Crystal record: CaZn2O3 (Immm)

This crystal was derived from SrZn2O3 (Immm) by replacing Sr by Ca.

Method
HSE06: hybrid DFT (VASP), gave the structure
r2SCAN: meta-GGA DFT (VASP), relaxed for itself
RPA@r2SCAN: random-phase approximation (VASP), at the HSE06 geometry

Computing times, on virtual CPUs of a shared Intel Xeon server
Method | k-points | One run
HSE06 (VASP) | 5×5×5 | 9.5 min on 16 CPUs
r2SCAN (VASP) | 8×8×8 | 3.7 min on 2 CPUs
r2SCAN+D3(BJ) (VASP) | 8×8×8 | 14 min on 1 CPU
HLE17 (VASP) | 8×8×8 | 26 min on 1 CPU
DSH (VASP) | 5×5×5 | 5.4 min on 16 CPUs
RPA@r2SCAN (VASP) | n/a | 41 min on 16 CPUs
One run is the wall time to compute the 6-atom cell from scratch, at fixed geometry with those k-points, plus any analysis of its bands, orbitals and charges, which differs between methods. One run of DSH (VASP) leaves out the run for its permittivity. Semilocal runs correct the energies, forces and stresses of HSE06 (VASP) for a coarse k-mesh, and a single run's time leaves them out. The RPA's time for a cell covers about twenty starts of its program, on the primitive cell and several k-meshes, which count as one run.

A machine-learned potential finds that this structure, once disturbed, distorts and gains at least 31 meV per atom. The RPA's numerical error is about 5 meV per atom in a crystal with a clear gap and 15 in one without, or at times three times that, so it doesn't resolve smaller differences. The HSE06 k-mesh is coarse, which can put its gap about 0.05 eV off.

Structure
data_CaZn2O3
_symmetry_space_group_name_H-M 'Immm'
_symmetry_Int_Tables_number 71
_cell_length_a 3.174
_cell_length_b 4.26
_cell_length_c 10.34
_cell_angle_alpha 90
_cell_angle_beta 90
_cell_angle_gamma 90
loop_
_atom_site_label
_atom_site_fract_x
_atom_site_fract_y
_atom_site_fract_z
O1 0 0 0.5
O2 0.5 0 0.1871
Zn1 0 0 0.3123
Ca1 0 0 0

Ca has 8 O at 2.50 to 2.66 Å; Zn has 5 O at 1.94 to 2.13 Å.

Properties
Property | HSE06 | r2SCAN | RPA@r2SCAN
Band gap (eV) | 2.90 | 1.80 | n/a
Formation energy (eV/atom) | −1.920 | −2.081 | −2.113
Volume per atom (Å³) | 11.65 | 11.56 | n/a
Harmonic-mean electron mass (m_e) | n/a | 0.305 | n/a
Harmonic-mean hole mass (m_e) | n/a | 1.14 | n/a

In HSE06 the gap is indirect; the conduction edge is mainly Zn s and O s. The hybrid DSH in the program VASP disagrees on the band gap, giving 3.94 eV.

Stability
At 0 K, PBEsol in the program Quantum ESPRESSO finds it unstable, with imaginary vibration at the zone centre (down to 125i cm⁻¹).